Computed properties of Mn4Pd4Ge (I4/mmm)

This crystal was modelled from Cu8Ge (I4/mmm) by replacing 50% of the Cu by Ag in an ordered pattern, then replacing Cu by Pd, then replacing Ag by Mn.

Method
Structure relaxed by r2SCAN in a DFT program. Relaxed separately: the hybrid HSE06 and PBEsol.

Computing times, on virtual CPUs of a shared AMD EPYC server
Method | k-points | One run
r2SCAN | 8×8×8 | 2.1 min on 1 CPU
PBEsol | 8×8×8 | 70 s on 1 CPU
r2SCAN+rVV10 | 8×8×8 | 76 s on 1 CPU
HSE06 | 8×8×8 | 67 s on 16 CPUs
PBEsol+DMFT (w2dynamics) | 10×10×10 | not given
One run is the wall time to compute the 9-atom cell from scratch, at fixed geometry with those k-points, plus any analysis of its bands, orbitals and charges, which differs between methods. DMFT's k-points and times are for primitive cells, which can have fewer atoms, and one run covers its bands and all the iterations of its loop.

r2SCAN tends to overstate a metal's moments. The formation energy's elemental references include antiferromagnetic fcc Mn. HSE06 tends to make a metal's bands too wide and its moments too large, so a GGA is often nearer to measurement. The density of states is a broadened average over interpolated bands, and can be 20% or more from the value at the Fermi level itself. Bulk Mn4Pd4Ge was computed with parallel spins. At its relaxed geometry under PBEsol, the lower of two antiparallel starts ends about 240 meV per magnetic atom lower, so the moment, gap and stability given are not the ground state's.

Structure
data_Mn4Pd4Ge
_symmetry_space_group_name_H-M 'I4/mmm'
_symmetry_Int_Tables_number 139
_cell_length_a 8.3
_cell_length_b 8.3
_cell_length_c 3.91
_cell_angle_alpha 90
_cell_angle_beta 90
_cell_angle_gamma 90
loop_
_atom_site_label
_atom_site_fract_x
_atom_site_fract_y
_atom_site_fract_z
Mn1 0.3343 0.3343 0
Pd1 0 0.3245 0
Ge1 0 0 0

Stability
At 0 K, r2SCAN finds no imaginary vibration at the zone centre.

Properties
Formation energy (eV/atom): r2SCAN gives −0.345, HSE06 gives −0.475, PBEsol gives −0.064
Spin moment per atom (μB): r2SCAN gives 1.93, HSE06 gives 2.03, PBEsol gives 1.73
Volume per atom (Å³): r2SCAN gives 14.96, HSE06 gives 15.52, PBEsol gives 14.07
Bulk modulus (GPa): PBEsol gives 144
Density of states at E_F (states/eV per atom): r2SCAN gives 0.43, HSE06 gives 0.32, PBEsol gives 0.78

It has no band gap in r2SCAN. It has none in HSE06 either. The machine-learned potential PET-OMat-S disagrees on the bulk modulus, giving 106 GPa. Dynamical mean-field theory (PBEsol+DMFT in w2dynamics; U = 6 eV and J = 0.76 eV on Mn d; U = 5.1 eV and J = 0.7 eV on Pd d) describes the paramagnet at 600 K. Such results depend on U and J. The paramagnet is a bad metal, in which d electrons of Mn scatter too strongly to form quasiparticles, so it has no mass enhancement. It has unscreened d moments of up to 3.8 μB.